Cubic NaPb2Se6I from first principles

This crystal was modelled from NaPb2O6I (Fm-3m) by replacing O by Se.

Method
VASP relaxed the cell in PBE, with PBE PAW potentials (Na_pv, Se, I, Pb_d), a 520 eV cutoff, Gaussian smearing of 0.1 eV. That geometry also served for r2SCAN (VASP). A copy was also relaxed with the machine-learned potential SevenNet-0.

Computing times, on virtual CPUs of a shared server
Method | k-points | One run
PBE (VASP) | 6×6×6 | 3.2 min on 2 CPUs
r2SCAN (VASP) | 6×6×6 | 8.2 min on 2 CPUs
SevenNet-0 | n/a | under 1 s on 1 CPU
One run is the wall time to compute the 10-atom cell from scratch, at fixed geometry with those k-points, plus any analysis of its bands, orbitals and charges, which differs between methods.

A machine-learned potential finds that this structure, once disturbed, distorts and gains at least 543 meV per atom. The density of states is a broadened average over interpolated bands, and can be 20% or more from the value at the Fermi level itself. The formation energy's elemental references include the I2 molecule.

Structure
data_NaPb2Se6I
_symmetry_space_group_name_H-M 'Fm-3m'
_symmetry_Int_Tables_number 225
_cell_length_a 10.601
_cell_length_b 10.601
_cell_length_c 10.601
_cell_angle_alpha 90
_cell_angle_beta 90
_cell_angle_gamma 90
loop_
_atom_site_label
_atom_site_fract_x
_atom_site_fract_y
_atom_site_fract_z
Se1 0 0 0.2503
Na1 0 0 0.5
I1 0 0 0
Pb1 0.25 0.25 0.25

Properties
Property | PBE | SevenNet-0 | r2SCAN
Formation energy (eV/atom) | 0.259 | 0.199 | n/a
Volume per atom (Å³) | 29.78 | 29.24 | n/a
Density of states at E_F (states/eV per atom) | 0.74 | n/a | 0.81

It has no band gap in PBE, and the states at the Fermi level are mainly Se p.

Stability
At 0 K, SevenNet-0 finds it unstable, with imaginary vibration at the zone centre (down to 95i cm⁻¹). In PBE it is unstable against its elements.